Relaxed structures: CdHgSSe

One point defect at a time was put into CdHgSSe: Hg-on-Cd antisite; Hg vacancy; Cd-on-Hg antisite. The perfect cell has 28 atoms. Its lattice was held, and the atoms relaxed.

A neutral Hg-on-Cd antisite in CdHgSSe (R3m), 28-atom cell, relaxed in PBE (VASP):
{"group": "R3", "cell": {"a": 11.424, "c": 21.111}, "sites": [["Cd", "9b", 0.0476, 0.8099, 0.0206], ["Cd", "9b", 0.1428, 0.4288, 0.3539], ["Hg", "3a", 0, 0, 0.3541], ["Hg", "3a", 0, 0, 0.8603], ["Hg", "9b", 0.0477, 0.8093, 0.5273], ["Hg", "9b", 0.1425, 0.4284, 0.8601], ["S", "3a", 0, 0, 0.2313], ["S", "9b", 0.0481, 0.8099, 0.8989], ["S", "9b", 0.1429, 0.4287, 0.2323], ["Se", "3a", 0, 0, 0.7321], ["Se", "9b", 0.048, 0.808, 0.3992], ["Se", "9b", 0.1427, 0.4285, 0.7319]]}

A neutral Hg vacancy in CdHgSSe (R3m), 28-atom cell, spin-polarized, relaxed in PBE (VASP):
{"group": "R3", "cell": {"a": 11.424, "c": 21.111}, "sites": [["Cd", "3a", 0, 0, 0.496], ["Cd", "9b", 0.0468, 0.8076, 0.1607], ["Cd", "9b", 0.1494, 0.4392, 0.4964], ["Hg", "9b", 0.0428, 0.7981, 0.6716], ["Hg", "9b", 0.1458, 0.4214, 0.0053], ["S", "3a", 0, 0, 0.374], ["S", "9b", 0.0461, 0.8123, 0.0406], ["S", "9b", 0.1409, 0.4298, 0.374], ["Se", "3a", 0, 0, 0.8824], ["Se", "9b", 0.0503, 0.8108, 0.5414], ["Se", "9b", 0.1423, 0.4291, 0.8749]]}

A neutral Cd-on-Hg antisite in CdHgSSe (R3m), 28-atom cell, relaxed in PBE (VASP):
{"group": "R3", "cell": {"a": 11.424, "c": 21.111}, "sites": [["Cd", "3a", 0, 0, 0.0034], ["Cd", "3a", 0, 0, 0.4968], ["Cd", "9b", 0.0477, 0.8096, 0.1634], ["Cd", "9b", 0.1435, 0.4294, 0.4969], ["Hg", "9b", 0.0482, 0.8094, 0.6698], ["Hg", "9b", 0.1428, 0.4281, 0.0032], ["S", "3a", 0, 0, 0.375], ["S", "9b", 0.0472, 0.8112, 0.0416], ["S", "9b", 0.1433, 0.4286, 0.3752], ["Se", "3a", 0, 0, 0.876], ["Se", "9b", 0.0477, 0.8094, 0.5414], ["Se", "9b", 0.1428, 0.4284, 0.8748]]}
